Computed properties of Ni2InSnBi2 (P42/mcm)

This crystal was built from NiSn2 (Fm-3m) by replacing 25% of the Sn by In in an ordered pattern, then rearranging the In and Sn atoms into a pattern of space group P42/mcm, then replacing 66.7% of the Sn by Bi in an ordered pattern.

We optimised the atoms and lattice with plane-wave r2SCAN in our DFT code, keeping the symmetry. For comparison we relaxed it with the hybrid HSE06 (our DFT code) and PBEsol (our DFT code).

Computing times, on virtual CPUs of a shared AMD EPYC server
Method | k-points | One run
r2SCAN (our DFT code) | 5×5×5 | 50 s on 1 CPU
r2SCAN (GPAW) | 5×5×5 | not given
PBEsol (our DFT code) | 5×5×5 | 30 s on 1 CPU
r2SCAN+rVV10 (our DFT code) | 5×5×5 | 32 s on 1 CPU
HSE06 (our DFT code) | 5×5×5 | 43 s on 8 CPUs
One run is the wall time to compute the 12-atom cell from scratch, at fixed geometry with those k-points, plus any analysis of its bands, orbitals and charges, which differs between methods.

The properties listed below are for a state with no moment on Ni. HSE06 tends to make a metal's bands too wide and its moments too large, so a GGA is often nearer to measurement. The density of states is a broadened average over interpolated bands, and can be 20% or more from the value at the Fermi level itself.

The crystal is tetragonal (P42/mcm). Its primitive cell in JSON:
{"lattice_angstrom": [[0.0, 0.0, 6.4854], [6.3878, 0.0, 0.0], [0.0, 6.3878, 0.0]], "species": ["Ni", "Ni", "Ni", "Ni", "In", "In", "Sn", "Sn", "Bi", "Bi", "Bi", "Bi"], "fractional": [[0.0, 0.9924, 0.9924], [0.0, 0.5076, 0.5076], [0.5, 0.9924, 0.5076], [0.5, 0.5076, 0.9924], [0.25, 0.25, 0.25], [0.75, 0.25, 0.25], [0.25, 0.75, 0.75], [0.75, 0.75, 0.75], [0.75, 0.25, 0.75], [0.75, 0.75, 0.25], [0.25, 0.75, 0.25], [0.25, 0.25, 0.75]]}

At 0 K, PBEsol finds no imaginary vibration at the zone centre. Its r2SCAN energy of mixing from Ni2InSn3 and Ni2InBi3 in the P42/mcm structure is +24 meV/atom.

Method | Formation energy (eV/atom) | Volume per atom (Å³) | Bulk modulus (GPa) | Density of states within 0.4 eV of E_F (states/eV per atom)
r2SCAN | 0.012 | 22.05 | n/a | 0.48
HSE06 | −0.060 | 21.87 | n/a | 0.38
PBEsol | −0.052 | 21.63 | 85 | 0.50

It has no band gap in r2SCAN. It has none in HSE06 either.